Relaxed structures: InGa3Te2Se2

The amount of Si in InGa3Te2Se2 was varied, by putting it in place of one Ga atom (next to 1 Ga and 3 Te) in cells of 32 and 16 atoms. In each cell the atoms and the lattice relaxed.

Si substituting for Ga (next to 1 Ga and 3 Te) in InGa3Te2Se2 (P3m1), 8.33% Si, relaxed in PBE+D3(BJ) (GPAW):
{"group": "P3m1", "cell": {"a": 7.994, "c": 16.288}, "sites": [["Ga", "1a", 0, 0, 0.5836], ["Ga", "1c", "2/3", "1/3", 0.0725], ["Ga", "3d", 0.0056, 0.5028, 0.5879], ["Ga", "3d", 0.012, 0.506, 0.4369], ["Ga", "3d", 0.1666, 0.3332, 0.0736], ["In", "1c", "2/3", "1/3", 0.9123], ["In", "3d", 0.1667, 0.3333, 0.9127], ["Se", "1a", 0, 0, 0.8329], ["Se", "1b", "1/3", "2/3", 0.6565], ["Se", "3d", 0.3288, 0.1644, 0.6492], ["Se", "3d", 0.5002, 0.0004, 0.8326], ["Si", "1a", 0, 0, 0.4308], ["Te", "1a", 0, 0, 0.155], ["Te", "1b", "1/3", "2/3", 0.347], ["Te", "3d", 0.3298, 0.1649, 0.3557], ["Te", "3d", 0.5008, 0.0016, 0.1547]]}

Si substituting for Ga (next to 1 Ga and 3 Te) in InGa3Te2Se2 (P3m1), 16.7% Si, relaxed in PBE+D3(BJ) (GPAW):
16
Lattice="-1.996 3.4572 0 -1.996 -3.4572 0 0 0 32.6002" pbc="T T T"
Ga 0 0 1.241
Te -1.996 1.152 2.578
Te -1.996 -1.152 5.76
Si -1.996 1.152 7.058
Ga -1.996 1.152 9.561
Se -1.996 -1.152 10.616
Se -1.996 1.152 13.534
In 0 0 14.841
Ga 0 0 17.454
Te -1.996 1.152 18.778
Te -1.996 -1.152 22.068
Ga -1.996 1.152 23.391
Ga -1.996 1.152 25.843
Se -1.996 -1.152 26.92
Se -1.996 1.152 29.929
In 0 0 31.229
